Computed properties of Ag5Te2Se (C2/c)

The starting structure is a calculated one from the Alexandria database (agm005866918).

Our DFT code relaxed the cell in r2SCAN, with our DFT code's soft PAW datasets, plane waves to 500 eV, Gaussian smearing of 0.1 eV. That geometry also served for the hybrid HSE06 (our DFT code). A copy was also relaxed with PBEsol (our DFT code) and the machine-learned potential PET-MAD-S 1.6.

Computing times, on virtual CPUs of a shared AMD EPYC server
Method | k-points | One run
r2SCAN (our DFT code) | 7×7×2 | 1.9 min on 2 CPUs
r2SCAN (VASP) | 7×7×2 | not given
PBEsol (our DFT code) | 7×7×2 | 65 s on 2 CPUs
r2SCAN+D3(BJ)-ATM (our DFT code) | 7×7×2 | 76 s on 2 CPUs
HSE06 (our DFT code) | 7×7×2 | 96 s on 16 CPUs
HSE03 (our DFT code) | 7×7×2 | 93 s on 16 CPUs
PET-MAD-S 1.6 | n/a | under 1 s on 1 CPU
One run is the wall time to compute the 16-atom cell from scratch, at fixed geometry with those k-points, plus any analysis of its bands, orbitals and charges, which differs between methods.

HSE06 tends to make a metal's bands too wide and its moments too large, so a GGA is often nearer to measurement. The density of states is a broadened average over interpolated bands, and can be 20% or more from the value at the Fermi level itself.

Method | Formation energy (eV/atom) | Volume per atom (Å³) | Density of states within 0.4 eV of E_F (states/eV per atom) | Highest phonon at Γ (cm⁻¹)
r2SCAN | −0.034 | 26.20 | 0.37 | n/a
HSE06 | n/a | n/a | 0.32 | n/a
PBEsol | 0.035 | 24.65 | 0.34 | 217
PET-MAD-S 1.6 | −0.046 | 26.52 | n/a | 213

It has no band gap in r2SCAN, and the states at the Fermi level are mainly Te p and Ag d. It has none in HSE06 or HSE03 either.

At 0 K, PBEsol finds almost no stiffness against one strain.

data_Ag5Te2Se
_symmetry_space_group_name_H-M 'C2/c'
_symmetry_Int_Tables_number 15
_cell_length_a 4.639
_cell_length_b 13.684
_cell_length_c 13.208
_cell_angle_alpha 90
_cell_angle_beta 90.84
_cell_angle_gamma 90
loop_
_atom_site_label
_atom_site_fract_x
_atom_site_fract_y
_atom_site_fract_z
Se1 0 0.3802 0.25
Ag1 0 0.0348 0.75
Ag2 0.1368 0.3208 0.0734
Ag3 0.2484 0.0339 0.4525
Te1 0.249 0.1217 0.1205